Computed properties of SnPb2Mg2Se2Te3 (Imm2)

This crystal was derived from Pb3Hg2Se2Te3 (Immm; itself made from PbTe by substitution) by replacing Hg by Mg, then replacing 33.3% of the Pb by Sn in an ordered pattern.

The geometry is from HSE06 (VASP, 450 eV cutoff) under symmetry constraints. Values from r2SCAN (VASP) follow a separate relaxation.

Computing times, on virtual CPUs of a shared AMD EPYC server
Method | k-points | One run
HSE06 (VASP) | 3×3×3 | 5.8 min on 16 CPUs
r2SCAN (VASP) | 6×6×6 | 5.4 min on 4 CPUs
TASK (VASP) | 6×6×6 | 4.8 min on 2 CPUs
B1WC (VASP) | 3×3×3 | 2.6 min on 16 CPUs
One run is the wall time to compute the 10-atom cell from scratch, at fixed geometry with those k-points, plus any analysis of its bands, orbitals and charges, which differs between methods. Semilocal runs correct the energies, forces and stresses of HSE06 (VASP) for a coarse k-mesh, and a single run's time leaves them out.

A machine-learned potential finds that this structure, once disturbed, distorts and gains at least 16 meV per atom. Spin-orbit coupling is left out of the properties listed below, though the crystal holds Pb and Te. The HSE06 k-mesh is coarse, which can put its gap about 0.1 eV off.

{"space_group": "Imm2 (No. 44)", "abc_angstrom": [4.22, 6.289, 21.689], "angles": [90, 90, 90], "sites": [["Se", "2a", 0, 0, 0.2902], ["Se", "2a", 0, 0, 0.7123], ["Te", "2a", 0, 0, 0.8866], ["Te", "2a", 0, 0, 0.1149], ["Te", "2a", 0, 0, 0.4966], ["Mg", "2b", 0, 0.5, 0.2893], ["Mg", "2b", 0.5, 0, 0.2119], ["Sn", "2b", 0.5, 0, 0.3894], ["Pb", "2b", 0, 0.5, 0.1089], ["Pb", "2b", 0, 0.5, 0.4997]]}

Property | Method and value
Band gap (eV) | HSE06 gives 1.03, r2SCAN gives 0.90
Formation energy (eV/atom) | HSE06 gives −0.685, r2SCAN gives −0.717
Volume per atom (Å³) | HSE06 gives 28.78, r2SCAN gives 29.02
Harmonic-mean electron mass (m_e) | r2SCAN gives 0.285

In HSE06 the gap is indirect. TASK in the program VASP disagrees on the band gap, giving 1.39 eV. PBEsol in the program VASP disagrees on the band gap, giving 0.62 eV.

At 0 K, the machine-learned potential PET-MAD-S 1.6 finds it unstable, with imaginary vibration at the zone centre (down to 132i cm⁻¹).